Hexagonal VNbCSn from first principles

The starting structure is a calculated one from the Open Quantum Materials Database.

How was it computed?
We optimised the atoms and lattice with plane-wave r2SCAN in our DFT code, keeping the symmetry. For comparison we relaxed it with the hybrid HSE06 (our DFT code) and PBEsol (our DFT code).

Computing times, on virtual CPUs of a shared AMD EPYC server
Method | k-points | One run
r2SCAN (our DFT code) | 13×13×3 | 57 s on 1 CPU
PBEsol (our DFT code) | 13×13×3 | 30 s on 1 CPU
MS-B86bl (VASP) | 13×13×3 | not given
r2SCAN+SOC (our DFT code) | 13×13×3 | 2 min on 1 CPU
HSE06 (our DFT code) | 11×11×3 | 39 s on 6 CPUs
PBEsol+DMFT (w2dynamics) | 14×14×4 | not given
One run is the wall time to compute the 8-atom cell from scratch, at fixed geometry with those k-points, plus any analysis of its bands, orbitals and charges, which differs between methods. DMFT's k-points and times are for primitive cells, which can have fewer atoms, and one run covers its bands and all the iterations of its loop.

The formation energy's elemental references include diamond-cubic C. The resistivity is only the part that phonons cause in a perfect, ordered crystal, by the Boltzmann equation with harmonic phonons and no thermal expansion. In tests, half of 74 compounds measured 1.1 to 2 times r2SCAN's value, or 1.2 to 2.1 times PBEsol's, in part from their defects. A quarter measured more, carbides often several times as much, and a few about a third less than was computed. The mean over directions is the inverse of the mean conductivity, and is near a polycrystal's value. HSE06 tends to make a metal's bands too wide and its moments too large, so a GGA is often nearer to measurement.

Where are the atoms?
Hexagonal, P-6m2 (No. 187), with a = 3.173 Å, c = 13.431 Å
C 2h (1/3, 2/3, 0.2344)
V 2g (0, 0, 0.1645)
Nb 2i (2/3, 1/3, 0.3249)
Sn 1e (2/3, 1/3, 0), 1b (0, 0, 1/2)

What does the calculation predict?
Property | Method and value
Formation energy (eV/atom) | r2SCAN gives −0.450, HSE06 gives −0.470, PBEsol gives −0.476
Volume per atom (Å³) | r2SCAN gives 14.64, HSE06 gives 14.39, PBEsol gives 14.32
Resistivity from phonons at 300 K (mean over directions), in μΩ cm | r2SCAN gives 23.8, PBEsol gives 19.3
Bulk modulus (GPa) | PBEsol gives 173

It has no band gap in r2SCAN, and the states at the Fermi level are mainly V d and Nb d. It has none in HSE06 either. Dynamical mean-field theory (PBEsol+DMFT in w2dynamics; U = 3 eV and J = 0.48 eV on Nb d; U = 4.9 eV and J = 0.64 eV on V d) describes the paramagnet at 600 K. Such results depend on U and J. The paramagnet is a Fermi liquid. It has a mass enhancement of 1.2 and no large unscreened d moment.

What is known of its stability?
At 0 K, r2SCAN finds no imaginary vibration in a supercell of 400 atoms.